Relaxed structures: K2IrF6

One point defect at a time was put into K2IrF6: Ir-on-K antisite; F interstitial; He interstitial. The perfect cell has 27 atoms. Its lattice was held, and the atoms relaxed.

A neutral Ir-on-K antisite in K2IrF6 (P-3m1), 27-atom cell, spin-polarized, relaxed in r2SCAN:
{"group": "R3", "cell": {"a": 9.988, "c": 13.754}, "sites": [["F", "9b", 0.0248, 0.849, 0.0687], ["F", "9b", 0.038, 0.8255, 0.3943], ["F", "9b", 0.0858, 0.8959, 0.742], ["F", "9b", 0.1458, 0.7926, 0.9125], ["F", "9b", 0.1516, 0.3691, 0.5904], ["F", "9b", 0.2079, 0.1188, 0.5897], ["Ir", "3a", 0, 0, 0.6597], ["Ir", "9b", 0.0039, 0.6364, 0.3269], ["K", "3a", 0, 0, 0.2398], ["K", "3a", 0, 0, 0.9142], ["K", "9b", 0.0507, 0.3568, 0.1043]]}

A neutral Ir-on-K antisite in K2IrF6 (P-3m1), 27-atom cell, spin-polarized, relaxed in PBEsol:
{"group": "R3", "cell": {"a": 10.0, "c": 13.831}, "sites": [["F", "9b", 0.0286, 0.85, 0.0665], ["F", "9b", 0.0396, 0.8251, 0.3931], ["F", "9b", 0.0872, 0.8953, 0.7413], ["F", "9b", 0.1439, 0.7885, 0.9121], ["F", "9b", 0.1514, 0.3698, 0.591], ["F", "9b", 0.2057, 0.1183, 0.5911], ["Ir", "3a", 0, 0, 0.6613], ["Ir", "9b", 0.0048, 0.6361, 0.3264], ["K", "3a", 0, 0, 0.2405], ["K", "3a", 0, 0, 0.9155], ["K", "9b", 0.0533, 0.36, 0.106]]}

A neutral F interstitial in K2IrF6 (P-3m1), 27-atom cell, spin-polarized, relaxed in r2SCAN:
28
Lattice="5.7667 0 4.5846 -2.8834 4.9941 4.5846 -2.8834 -4.9941 4.5846" pbc="T T T"
F 0.014 1.546 3.316
F -1.382 -0.855 3.382
F 1.491 -0.91 3.599
Ir -0.044 0.011 4.46
F -1.609 0.932 5.242
F 4.238 0.829 5.503
F -0.102 -1.555 5.599
F 1.293 0.87 5.561
F -2.928 3.391 5.62
F -1.521 -4.179 5.659
K -2.812 -1.57 5.948
K 2.802 -1.567 5.923
K -0.148 3.201 6.011
F -0.867 0.439 7.441
K 2.984 1.737 7.666
K 0.07 -3.455 7.759
K -3.052 1.72 7.862
F 1.547 4.217 8
F 2.905 -3.367 8.097
F 1.478 -0.834 8.111
F -4.221 -0.837 8.223
F 0.53 1.798 8.553
F -1.283 -1.396 8.66
Ir -0.007 0.007 9.09
F -1.486 0.876 10.064
F 0.246 -1.437 10.339
F 1.305 0.632 10.355
Ir 0.003 0.002 13.728

A neutral F interstitial in K2IrF6 (P-3m1), 27-atom cell, spin-polarized, relaxed in PBEsol:
28
Lattice="5.7733 0 4.6104 -2.8866 4.9998 4.6104 -2.8866 -4.9998 4.6104" pbc="T T T"
F 0.033 1.573 3.322
F -1.39 -0.853 3.39
F 1.467 -0.887 3.601
Ir -0.034 0.022 4.466
F -1.559 0.921 5.271
F 4.281 0.799 5.549
F -0.109 -1.548 5.614
F 1.319 0.892 5.564
F -2.932 3.357 5.636
F -1.516 -4.203 5.688
K -2.808 -1.601 5.923
K 2.788 -1.57 5.967
K -0.135 3.208 6.042
F -0.886 0.495 7.522
K 2.987 1.728 7.721
K 0.07 -3.443 7.802
K -3.091 1.738 7.95
F 1.523 4.206 8.061
F 2.897 -3.368 8.162
F 1.469 -0.831 8.158
F -4.283 -0.832 8.255
F 0.555 1.802 8.643
F -1.291 -1.375 8.702
Ir -0.006 0.012 9.15
Ir 2.882 4.986 9.199
F -1.475 0.883 10.133
F 0.244 -1.46 10.377
F 1.328 0.592 10.416

A neutral He interstitial in K2IrF6 (P-3m1), 27-atom cell, spin-polarized, relaxed in r2SCAN:
{"group": "R-3", "cell": {"a": 9.988, "c": 13.754}, "sites": [["F", "18f", 0.0001, 0.1664, 0.3939], ["F", "18f", 0.0002, 0.8347, 0.245], ["F", "18f", 0.0009, 0.8356, 0.9246], ["He", "3b", 0, 0, 0.5], ["Ir", "3a", 0, 0, 0], ["Ir", "6c", 0, 0, 0.3188], ["K", "18f", 0.0021, 0.3383, 0.2388]]}

A neutral He interstitial in K2IrF6 (P-3m1), 27-atom cell, spin-polarized, relaxed in PBEsol:
{"group": "R-3", "cell": {"a": 10.0, "c": 13.831}, "sites": [["F", "18f", 0.0003, 0.8353, 0.926], ["F", "18f", 0.0005, 0.8343, 0.6087], ["F", "18f", 0.0008, 0.8346, 0.2442], ["He", "3b", 0, 0, 0.5], ["Ir", "3a", 0, 0, 0], ["Ir", "6c", 0, 0, 0.3168], ["K", "18f", 0.0026, 0.3388, 0.2395]]}
